Relaxed structures: Hf2InN

One point defect at a time was put into Hf2InN: Hf-on-In antisite; Hf vacancy (site 2 of 2); N interstitial. The perfect cell has 28 atoms. Its lattice was held, and the atoms relaxed.

Hf2InN (R3m), relaxed in r2SCAN+D3(BJ)-ATM:
{"group": "R3m", "cell": {"a": 3.22, "c": 22.235}, "sites": [["Hf", "3a", 0, 0, 0.7791], ["Hf", "3a", 0, 0, 0.9996], ["In", "3a", 0, 0, 0.5564], ["N", "3a", 0, 0, 0.3882]]}

A neutral Hf-on-In antisite in Hf2InN (R3m), 28-atom cell, relaxed in r2SCAN:
{"group": "R3", "cell": {"a": 8.541, "c": 22.298}, "sites": [["Hf", "3a", 0, 0, 0.0777], ["Hf", "3a", 0, 0, 0.302], ["Hf", "3a", 0, 0, 0.8566], ["Hf", "9b", 0.0462, 0.8076, 0.7438], ["Hf", "9b", 0.0467, 0.8054, 0.5246], ["Hf", "9b", 0.1432, 0.4302, 0.0794], ["Hf", "9b", 0.1447, 0.4316, 0.8567], ["In", "9b", 0.0568, 0.8128, 0.9673], ["In", "9b", 0.1378, 0.4238, 0.3005], ["N", "3a", 0, 0, 0.4726], ["N", "9b", 0.0462, 0.8087, 0.135], ["N", "9b", 0.146, 0.4301, 0.4688]]}

A neutral Hf-on-In antisite in Hf2InN (R3m), 28-atom cell, relaxed in PBEsol:
{"group": "R3", "cell": {"a": 8.482, "c": 22.154}, "sites": [["Hf", "3a", 0, 0, 0.0649], ["Hf", "3a", 0, 0, 0.286], ["Hf", "3a", 0, 0, 0.8408], ["Hf", "9b", 0.0463, 0.2366, 0.7301], ["Hf", "9b", 0.0467, 0.2357, 0.9528], ["Hf", "9b", 0.1387, 0.7132, 0.285], ["Hf", "9b", 0.1408, 0.7125, 0.0654], ["In", "9b", 0.0471, 0.2424, 0.5089], ["In", "9b", 0.1456, 0.7227, 0.8421], ["N", "3a", 0, 0, 0.6709], ["N", "9b", 0.0487, 0.2365, 0.3409], ["N", "9b", 0.1423, 0.713, 0.6748]]}

A neutral Hf-on-In antisite in Hf2InN (R3m), 28-atom cell, relaxed in r2SCAN+D3(BJ)-ATM:
{"group": "R3", "cell": {"a": 8.518, "c": 22.235}, "sites": [["Hf", "3a", 0, 0, 0.4282], ["Hf", "3a", 0, 0, 0.649], ["Hf", "3a", 0, 0, 0.8734], ["Hf", "9b", 0.0461, 0.8075, 0.3151], ["Hf", "9b", 0.0467, 0.8054, 0.0962], ["Hf", "9b", 0.1431, 0.4302, 0.6507], ["Hf", "9b", 0.1446, 0.4314, 0.4283], ["In", "9b", 0.0567, 0.8129, 0.5388], ["In", "9b", 0.1379, 0.4239, 0.872], ["N", "3a", 0, 0, 0.044], ["N", "9b", 0.0463, 0.8087, 0.7064], ["N", "9b", 0.1459, 0.4301, 0.0402]]}

A neutral Hf vacancy (site 2 of 2) in Hf2InN (R3m), 28-atom cell, relaxed in r2SCAN:
{"group": "R3", "cell": {"a": 8.541, "c": 22.298}, "sites": [["Hf", "3a", 0, 0, 0.9987], ["Hf", "9b", 0.0432, 0.8039, 0.8883], ["Hf", "9b", 0.0542, 0.8171, 0.668], ["Hf", "9b", 0.1473, 0.4264, 0.2222], ["Hf", "9b", 0.1484, 0.4364, 0.9967], ["In", "3a", 0, 0, 0.443], ["In", "9b", 0.0481, 0.8105, 0.1111], ["In", "9b", 0.1381, 0.4232, 0.4442], ["N", "3a", 0, 0, 0.6114], ["N", "9b", 0.048, 0.799, 0.2799], ["N", "9b", 0.1379, 0.4277, 0.6108]]}

A neutral Hf vacancy (site 2 of 2) in Hf2InN (R3m), 28-atom cell, relaxed in PBEsol:
{"group": "R3", "cell": {"a": 8.482, "c": 22.154}, "sites": [["Hf", "3a", 0, 0, 0.0013], ["Hf", "9b", 0.0456, 0.2309, 0.6698], ["Hf", "9b", 0.0539, 0.2409, 0.4443], ["Hf", "9b", 0.1379, 0.7112, 0.7782], ["Hf", "9b", 0.1505, 0.7213, 0.9988], ["In", "3a", 0, 0, 0.5567], ["In", "9b", 0.0491, 0.2432, 0.2224], ["In", "9b", 0.1442, 0.7148, 0.5554], ["N", "3a", 0, 0, 0.3888], ["N", "9b", 0.0441, 0.2389, 0.056], ["N", "9b", 0.1336, 0.7146, 0.3873]]}

A neutral Hf vacancy (site 2 of 2) in Hf2InN (R3m), 28-atom cell, relaxed in r2SCAN+D3(BJ)-ATM:
{"group": "R3", "cell": {"a": 8.518, "c": 22.235}, "sites": [["Hf", "3a", 0, 0, 0.9988], ["Hf", "9b", 0.0435, 0.804, 0.8881], ["Hf", "9b", 0.0541, 0.817, 0.6682], ["Hf", "9b", 0.1471, 0.4262, 0.2221], ["Hf", "9b", 0.1483, 0.4363, 0.9968], ["In", "3a", 0, 0, 0.4431], ["In", "9b", 0.0481, 0.8109, 0.1111], ["In", "9b", 0.1382, 0.4231, 0.4442], ["N", "3a", 0, 0, 0.6114], ["N", "9b", 0.0479, 0.7993, 0.2798], ["N", "9b", 0.1381, 0.4277, 0.6108]]}

A neutral N interstitial in Hf2InN (R3m), 28-atom cell, relaxed in r2SCAN:
{"group": "R3", "cell": {"a": 8.541, "c": 22.298}, "sites": [["Hf", "3a", 0, 0, 0.5735], ["Hf", "3a", 0, 0, 0.793], ["Hf", "9b", 0.0447, 0.8134, 0.4581], ["Hf", "9b", 0.0456, 0.8096, 0.2383], ["Hf", "9b", 0.1446, 0.4276, 0.7929], ["Hf", "9b", 0.1462, 0.4284, 0.5712], ["In", "3a", 0, 0, 0.0154], ["In", "9b", 0.0398, 0.8027, 0.6817], ["In", "9b", 0.1287, 0.4157, 0.0127], ["N", "3a", 0, 0, 0.1834], ["N", "3a", 0, 0, 0.4124], ["N", "9b", 0.0503, 0.8136, 0.8501], ["N", "9b", 0.1439, 0.4309, 0.1829]]}

A neutral N interstitial in Hf2InN (R3m), 28-atom cell, relaxed in PBEsol:
{"group": "R3", "cell": {"a": 8.482, "c": 22.154}, "sites": [["Hf", "3a", 0, 0, 0.6355], ["Hf", "3a", 0, 0, 0.8553], ["Hf", "9b", 0.0509, 0.2394, 0.3021], ["Hf", "9b", 0.0515, 0.2383, 0.5238], ["Hf", "9b", 0.1425, 0.7126, 0.8571], ["Hf", "9b", 0.1472, 0.7116, 0.6367], ["In", "3a", 0, 0, 0.4128], ["In", "9b", 0.0469, 0.2512, 0.0824], ["In", "9b", 0.1366, 0.7065, 0.4134], ["N", "3a", 0, 0, 0.0181], ["N", "3a", 0, 0, 0.2455], ["N", "9b", 0.0465, 0.2367, 0.9124], ["N", "9b", 0.1468, 0.7168, 0.2454]]}

A neutral N interstitial in Hf2InN (R3m), 28-atom cell, relaxed in r2SCAN+D3(BJ)-ATM:
{"group": "R3", "cell": {"a": 8.518, "c": 22.235}, "sites": [["Hf", "3a", 0, 0, 0.2879], ["Hf", "3a", 0, 0, 0.5072], ["Hf", "9b", 0.0448, 0.8132, 0.1723], ["Hf", "9b", 0.0456, 0.8096, 0.9527], ["Hf", "9b", 0.1447, 0.4276, 0.5071], ["Hf", "9b", 0.1461, 0.4284, 0.2857], ["In", "3a", 0, 0, 0.7297], ["In", "9b", 0.0398, 0.8028, 0.396], ["In", "9b", 0.1288, 0.4159, 0.727], ["N", "3a", 0, 0, 0.1262], ["N", "3a", 0, 0, 0.8977], ["N", "9b", 0.0502, 0.8135, 0.5644], ["N", "9b", 0.1438, 0.4308, 0.8972]]}
